Crystal record: VNbSe2Te2 (P-6m2)

VNbSe2Te2 was derived from MoReSe2Te2 (P-6m2; itself made from MoTe2 by substitution) by replacing Mo by V, then replacing Re by Nb.

VASP relaxed the cell in rev-vdW-DF2, with PBE PAW potentials (V_sv, Se, Nb_sv, Te), a 500 eV cutoff, Gaussian smearing of 0.1 eV. That geometry also served for LDA (GPAW).

Computing times, on virtual CPUs of a shared AMD EPYC server
Method | k-points | One run
rev-vdW-DF2 (VASP) | 12×12×3 | not given
LDA (GPAW) | 12×12×3 | 2.8 min on 2 CPUs
One run is the wall time to compute the 6-atom cell from scratch, at fixed geometry with those k-points, plus any analysis of its bands, orbitals and charges, which differs between methods.

The density of states is a broadened average over interpolated bands, and can be 20% or more from the value at the Fermi level itself. The spins were started parallel, and another order may lie lower.

The crystal is hexagonal (P-6m2). Its primitive cell in extended XYZ format, in Å:
6
Lattice="3.5085 0 0 -1.7542 3.0384 0 0 0 13.1873" pbc="T T T"
Se 0 0 4.934
Se 0 0 8.254
V 0 0 0
Te 0 2.026 11.418
Te 0 2.026 1.77
Nb 0 2.026 6.594

Property | rev-vdW-DF2 | LDA
Formation energy (eV/atom) | −0.580 | n/a
Spin moment per atom (μB) | 0.15 | 0.12
Volume per atom (Å³) | 23.43 | n/a
Density of states at E_F (states/eV per atom) | 0.76 | 0.89

It has no band gap in rev-vdW-DF2, and the states at the Fermi level are mainly Nb d and V d.